Crystal record: PuCl3 (P63/mmc)

This crystal was built from PuF3 (P63/mmc) by replacing F by Cl.

Method
The DFT code relaxed the cell in PBEsol, with the DFT code's soft PAW datasets, plane waves to 420 eV, Gaussian smearing of 0.1 eV. A copy was also relaxed with the machine-learned potential SevenNet-l3i5.

Computing times, on virtual CPUs of a shared Intel Xeon server
Method | k-points | One run
PBEsol | 6×6×3 | 2.3 min on 1 CPU
r2SCAN | 6×6×3 | 91 s on 2 CPUs
HISS | 3×3×2 | 7.8 min on 1 CPU
HSE06 | 6×6×3 | 7.2 min on 6 CPUs
SevenNet-l3i5 | n/a | under 1 s on 1 CPU
One run is the wall time to compute the 8-atom cell from scratch, at fixed geometry with those k-points, plus any analysis of its bands, orbitals and charges, which differs between methods.

A machine-learned potential finds that this structure, once disturbed, distorts and gains at least 174 meV per atom. PBEsol often misses the gap of magnetic compounds like this one. In compounds of U, Np and Pu the orbital moment opposes the spin and is usually the larger, so a spin moment doesn't compare with a measured moment. Spin-orbit coupling is strong in a 5f shell, and a method leaves it out unless its name or settings say otherwise. Energies that count from Pu use its fcc form with parallel spins, and not the stable α phase. PBEsol: Without a Hubbard U, the 5f levels lie too near the Fermi level, and PBEsol's volumes for magnetic 5f compounds are typically 4 to 5% below the measured ones. Bulk PuCl3 was computed with parallel spins. At its relaxed geometry under PBEsol, the lower of two antiparallel starts ends within 15 meV per magnetic atom, so the true order is left open.

Structure
data_PuCl3
_symmetry_space_group_name_H-M 'P63/mmc'
_symmetry_Int_Tables_number 194
_cell_length_a 4.876
_cell_length_b 4.876
_cell_length_c 8.53
_cell_angle_alpha 90
_cell_angle_beta 90
_cell_angle_gamma 120
loop_
_atom_site_label
_atom_site_fract_x
_atom_site_fract_y
_atom_site_fract_z
Cl1 0.6667 0.3333 0.0774
Cl2 0 0 0.25
Pu1 0.3333 0.6667 0.25

Properties
Formation energy (eV/atom): PBEsol gives −1.921, SevenNet-l3i5 gives −1.842
Spin moment per atom (μB): PBEsol gives 1.25
Volume per atom (Å³): PBEsol gives 21.96, SevenNet-l3i5 gives 23.58

Stability
At 0 K, PBEsol finds it unstable against strain.